Relaxed structures: LaZnAl

In LaZnAl, a fraction x of the Al atoms was replaced by Ga. Every composition used one cell of 6 atoms with 2 of these sites, and the atoms and the lattice relaxed.

LaZnAl (Imm2), relaxed in N12 (VASP):
{"group": "Imm2", "cell": {"a": 4.64, "b": 7.729, "c": 7.514}, "sites": [["Al", "4d", 0, 0.1857, 0.7009], ["La", "2a", 0, 0, 0.0935], ["La", "2b", 0, 0.5, 0.9889], ["Zn", "4d", 0, 0.3161, 0.3768]]}

LaZnAl (Imm2), relaxed in HSE12s (our DFT code):
{"group": "Imm2", "cell": {"a": 4.711, "b": 7.77, "c": 7.714}, "sites": [["Al", "4d", 0, 0.1906, 0.7013], ["La", "2a", 0, 0, 0.0805], ["La", "2b", 0, 0.5, 0.0025], ["Zn", "4d", 0, 0.3079, 0.3761]]}

LaZnAl (Imm2), relaxed in LDA (CP2K):
{"group": "Imm2", "cell": {"a": 4.567, "b": 7.643, "c": 7.439}, "sites": [["Al", "4d", 0, 0.1892, 0.7009], ["La", "2a", 0, 0, 0.0904], ["La", "2b", 0, 0.5, 0.9935], ["Zn", "4d", 0, 0.3126, 0.376]]}

La2Zn2AlGa (Cm), relaxed in PBEsol (our DFT code):
{"group": "Cm", "cell": {"a": 10.654, "b": 4.594, "c": 7.5, "beta": 134.43}, "sites": [["Al", "2a", 0.3106, 0, 0.6093], ["Ga", "2a", 0.1913, 0.5, 0.9903], ["La", "2a", 0.0018, 0, 0.0048], ["La", "2a", 0.4993, 0, 0.4129], ["Zn", "2a", 0.1854, 0, 0.809], ["Zn", "2a", 0.3116, 0.5, 0.4358]]}

La2Zn2AlGa (Cm), relaxed in N12 (VASP):
{"group": "Cm", "cell": {"a": 10.688, "b": 4.613, "c": 7.499, "beta": 134.21}, "sites": [["Al", "2a", 0.3138, 0, 0.6128], ["Ga", "2a", 0.1877, 0.5, 0.9866], ["La", "2a", 0.0021, 0, 0.0108], ["La", "2a", 0.4989, 0, 0.4082], ["Zn", "2a", 0.1826, 0, 0.8052], ["Zn", "2a", 0.3149, 0.5, 0.4385]]}

La2Zn2AlGa (Cm), relaxed in r2SCAN+SOC (our DFT code):
{"group": "Cm", "cell": {"a": 10.797, "b": 4.648, "c": 7.608, "beta": 134.42}, "sites": [["Al", "2a", 0.3081, 0, 0.6069], ["Ga", "2a", 0.1928, 0.5, 0.9921], ["La", "2a", 0.0018, 0, 0.9991], ["La", "2a", 0.4995, 0, 0.4188], ["Zn", "2a", 0.1876, 0, 0.8104], ["Zn", "2a", 0.3101, 0.5, 0.4349]]}

La2Zn2AlGa (Cm), relaxed in HSE12s (our DFT code):
{"group": "Cm", "cell": {"a": 10.885, "b": 4.689, "c": 7.702, "beta": 134.72}, "sites": [["Al", "2a", 0.3077, 0, 0.6062], ["Ga", "2a", 0.1931, 0.5, 0.9921], ["La", "2a", 0.0015, 0, 0.997], ["La", "2a", 0.4998, 0, 0.4216], ["Zn", "2a", 0.1904, 0, 0.8137], ["Zn", "2a", 0.3075, 0.5, 0.4316]]}

La2Zn2AlGa (Cm), relaxed in HSE06 (our DFT code):
{"group": "Cm", "cell": {"a": 10.842, "b": 4.678, "c": 7.664, "beta": 134.65}, "sites": [["Al", "2a", 0.3083, 0, 0.607], ["Ga", "2a", 0.1927, 0.5, 0.9919], ["La", "2a", 0.0015, 0, 0.9971], ["La", "2a", 0.4997, 0, 0.421], ["Zn", "2a", 0.189, 0, 0.8121], ["Zn", "2a", 0.3088, 0.5, 0.433]]}

La2Zn2AlGa (Cm), relaxed in LDA (CP2K):
{"group": "Cm", "cell": {"a": 10.593, "b": 4.543, "c": 7.442, "beta": 134.31}, "sites": [["Al", "2a", 0.3096, 0, 0.6083], ["Ga", "2a", 0.1922, 0.5, 0.9913], ["La", "2a", 0.0019, 0, 0.0058], ["La", "2a", 0.4992, 0, 0.4118], ["Zn", "2a", 0.186, 0, 0.8095], ["Zn", "2a", 0.3111, 0.5, 0.4356]]}

LaZnGa (Imm2), relaxed in LDA (CP2K):
{"group": "Imm2", "cell": {"a": 4.521, "b": 7.544, "c": 7.44}, "sites": [["Ga", "4d", 0, 0.1968, 0.7013], ["La", "2a", 0, 0, 0.0823], ["La", "2b", 0, 0.5, 0.0014], ["Zn", "4d", 0, 0.3121, 0.3757]]}
